Relaxed structures: Ir2Co

Films of Ir2Co with (100) faces were cut to different thicknesses. Each has the bulk's composition, and bare surfaces. Indices refer to the conventional cell of the ordered crystal (Immm). On the cubic axes of the simpler crystal in which Co and Ir aren't told apart, (100) is of the type {110}. The in-plane lattice was held at the bulk's, and all atoms relaxed.

Ir2Co (Immm), spin-polarized, relaxed in PBEsol (VASP):
{"group": "Immm", "cell": {"a": 2.666, "b": 3.674, "c": 7.855}, "sites": [["Co", "2c", 0, 0, 0.5], ["Ir", "4i", 0, 0, 0.1641]]}

The (100) surface of Ir2Co (Immm), 4.0 Å film, spin-polarized, relaxed in PBEsol (VASP):
9
Lattice="7.8548 0 0 0 3.6737 0 0 0 15.6659" pbc="T T F"
Co 0 1.837 6.645
Ir 2.642 1.837 6.598
Ir 5.213 1.837 6.598
Ir 1.257 0 7.833
Co 3.927 0 7.833
Ir 6.598 0 7.833
Co 0 1.837 9.021
Ir 2.642 1.837 9.068
Ir 5.213 1.837 9.068

The (100) surface of Ir2Co (Immm), 5.3 Å film, spin-polarized, relaxed in PBEsol (VASP):
12
Lattice="7.8548 0 0 0 3.6737 0 0 0 16.9988" pbc="T T F"
Ir 2.675 1.837 6.642
Ir 5.179 1.837 6.642
Co 0 1.837 6.666
Ir 1.287 0 7.712
Ir 6.568 0 7.712
Co 3.927 0 7.829
Co 0 1.837 9.17
Ir 2.641 1.837 9.286
Ir 5.214 1.837 9.286
Co 3.927 0 10.332
Ir 1.252 0 10.357
Ir 6.603 0 10.357

The (100) surface of Ir2Co (Immm), 6.7 Å film, spin-polarized, relaxed in PBEsol (VASP):
15
Lattice="7.8548 0 0 0 3.6737 0 0 0 18.3317" pbc="T T F"
Ir 2.651 1.837 6.617
Ir 5.204 1.837 6.617
Co 0 1.837 6.667
Ir 1.27 0 7.759
Co 3.927 0 7.823
Ir 6.585 0 7.759
Co 0 1.837 9.166
Ir 2.619 1.837 9.166
Ir 5.236 1.837 9.166
Co 3.927 0 10.508
Ir 1.27 0 10.572
Ir 6.585 0 10.572
Co 0 1.837 11.665
Ir 2.651 1.837 11.715
Ir 5.204 1.837 11.715
